Relaxed structures: ZrTi3Au4

In ZrTi3Au4, every Au atom was replaced by Cu, Zn or Ag. Each began in the structure of ZrTi3Au4, and the atoms and the lattice relaxed within its symmetry.

ZrTi3Cu4 (P4mm), relaxed in PBEsol:
{"group": "P4mm", "cell": {"a": 4.416, "c": 5.989}, "sites": [["Cu", "1a", 0, 0, 0.5197], ["Cu", "1b", 0.5, 0.5, 0.5308], ["Cu", "2c", 0, 0.5, 0.7345], ["Ti", "1b", 0.5, 0.5, 0.9971], ["Ti", "2c", 0, 0.5, 0.2908], ["Zr", "1a", 0, 0, 0.9869]]}

ZrTi3Zn4 (P4mm), relaxed in PBEsol:
{"group": "P4mm", "cell": {"a": 4.067, "c": 7.657}, "sites": [["Ti", "1b", 0.5, 0.5, 0.0061], ["Ti", "2c", 0, 0.5, 0.2783], ["Zn", "1a", 0, 0, 0.526], ["Zn", "1b", 0.5, 0.5, 0.524], ["Zn", "2c", 0, 0.5, 0.7368], ["Zr", "1a", 0, 0, 0.9987]]}

ZrTi3Ag4 (P4mm), relaxed in PBEsol:
{"group": "P4mm", "cell": {"a": 4.657, "c": 6.34}, "sites": [["Ag", "1a", 0, 0, 0.5055], ["Ag", "1b", 0.5, 0.5, 0.5085], ["Ag", "2c", 0, 0.5, 0.7543], ["Ti", "1b", 0.5, 0.5, 0.0135], ["Ti", "2c", 0, 0.5, 0.273], ["Zr", "1a", 0, 0, 0.0029]]}

ZrTi3Cu4 (P4mm), held on the lattice of ZrTi3Au4, relaxed in r2SCAN:
{"group": "P4mm", "cell": {"a": 4.79, "c": 6.151}, "sites": [["Cu", "1a", 0, 0, 0.5135], ["Cu", "1b", 0.5, 0.5, 0.5292], ["Cu", "2c", 0, 0.5, 0.7384], ["Ti", "1b", 0.5, 0.5, 0.9984], ["Ti", "2c", 0, 0.5, 0.2918], ["Zr", "1a", 0, 0, 0.9835]]}

ZrTi3Cu4 (P4mm), held on the lattice of ZrTi3Au4, relaxed in PBEsol:
{"group": "P4mm", "cell": {"a": 4.756, "c": 6.08}, "sites": [["Cu", "1a", 0, 0, 0.5137], ["Cu", "1b", 0.5, 0.5, 0.5282], ["Cu", "2c", 0, 0.5, 0.7394], ["Ti", "1b", 0.5, 0.5, 0.9978], ["Ti", "2c", 0, 0.5, 0.2911], ["Zr", "1a", 0, 0, 0.9844]]}
